BaCe2Se3 (P-3m1)

BaCe2Se3 was derived from BaLa2Se3 (P-3m1) by replacing La by Ce.

The geometry is from PBEsol (our DFT code, 420 eV cutoff) under symmetry constraints. Values from the hybrid HSE06 (our DFT code), the machine-learned potential MACE-MPA-0 and r2SCAN (our DFT code) follow a separate relaxation.

Computing times, on virtual CPUs of a shared AMD EPYC server
Method | k-points | One run
PBEsol (our DFT code) | 11×11×4 | 72 s on 1 CPU
r2SCAN (our DFT code) | 11×11×4 | 75 s on 4 CPUs
HSE06 (our DFT code) | 9×9×3 | 3.5 min on 16 CPUs
MACE-MPA-0 | n/a | under 1 s on 1 CPU
One run is the wall time to compute the 6-atom cell from scratch, at fixed geometry with those k-points, plus any analysis of its bands, orbitals and charges, which differs between methods.

HSE06 tends to make a metal's bands too wide and its moments too large, so a GGA is often nearer to measurement. The density of states is a broadened average over interpolated bands, and can be 20% or more from the value at the Fermi level itself. Bulk BaCe2Se3 was computed with parallel spins. At its relaxed geometry under PBEsol, the lower of two antiparallel starts ends within 15 meV per magnetic atom, so the true order is left open.

The crystal is trigonal (P-3m1). Its primitive cell in fractional coordinates:
a, b, c = 4.243, 4.243, 10.728 Å; α, β, γ = 90°, 90°, 120°
Se 0 0 0.5
Se 0.3333 0.6667 0.8084
Se 0.6667 0.3333 0.1916
Ba 0 0 0
Ce 0.3333 0.6667 0.3491
Ce 0.6667 0.3333 0.6509

Property | PBEsol | HSE06 | MACE-MPA-0 | r2SCAN
Formation energy (eV/atom) | −1.844 | n/a | −1.852 | n/a
Spin moment per atom (μB) | 0.33 | 0.50 | n/a | 0.45
Volume per atom (Å³) | 27.88 | n/a | 29.54 | n/a
Bulk modulus (GPa) | 59 | n/a | 53 | n/a
Density of states at E_F (states/eV per atom) | 3.01 | 0.91 | n/a | 1.61
Shear modulus (GPa) | 34 | n/a | 31 | n/a

It has no band gap in PBEsol, and the states at the Fermi level are mainly Ce f. It has none in HSE06 either. OFR2 in the program VASP has no result, as it failed a test of convergence.

At 0 K, PBEsol finds no imaginary vibration at the zone centre.